Relaxed structures: AsP

Biaxial strain was applied to a sheet of AsP in its plane. Positive strain is tensile. Only the atoms relaxed in the strained cells.

A sheet of AsP, -1.5% biaxial strain in its plane, relaxed in PBEsol (VASP):
12
Lattice="0 4.3529 0 -10.3715 0 0 0 0 15.4612" pbc="T T F"
As -6.849 2.462 6.532
As -3.441 2.521 6.542
As -8.723 4.069 6.541
P -0.086 2.48 6.658
P -1.663 4.044 6.667
P -5.167 4.121 6.654
P -5.167 0.232 8.807
P -1.663 0.309 8.795
P -0.086 1.872 8.803
As -8.723 0.284 8.92
As -3.441 1.832 8.92
As -6.849 1.891 8.93

A sheet of AsP, -0.75% biaxial strain in its plane, relaxed in PBEsol (VASP):
12
Lattice="0 4.3861 0 -10.4505 0 0 0 0 15.4612" pbc="T T F"
As -6.9 2.488 6.534
As -3.467 2.549 6.545
As -8.791 4.091 6.543
P -0.088 2.506 6.66
P -5.206 4.146 6.655
P -1.674 4.068 6.668
P -5.206 0.24 8.806
P -1.674 0.318 8.793
P -0.088 1.88 8.801
As -8.791 0.295 8.918
As -3.467 1.837 8.916
As -6.9 1.898 8.927

A sheet of AsP, +0.75% biaxial strain in its plane, relaxed in PBEsol (VASP):
12
Lattice="0 4.4524 0 -10.6084 0 0 0 0 15.4612" pbc="T T F"
As -7.002 2.542 6.54
As -8.927 4.135 6.548
As -3.519 2.605 6.552
P -0.093 2.557 6.665
P -1.697 4.116 6.673
P -5.284 4.196 6.658
P -5.284 0.256 8.803
P -1.697 0.337 8.789
P -0.093 1.896 8.796
As -8.927 0.318 8.913
As -3.519 1.848 8.91
As -7.002 1.91 8.921

A sheet of AsP, +1.5% biaxial strain in its plane, relaxed in PBEsol (VASP):
12
Lattice="0 4.4855 0 -10.6874 0 0 0 0 15.4612" pbc="T T F"
As -7.053 2.569 6.543
As -3.544 2.632 6.555
As -8.995 4.156 6.551
P -0.096 2.582 6.668
P -1.709 4.14 6.675
P -5.322 4.221 6.66
P -5.322 0.264 8.802
P -1.709 0.346 8.786
P -0.096 1.903 8.794
As -8.995 0.329 8.911
As -7.053 1.916 8.919
As -3.544 1.853 8.906
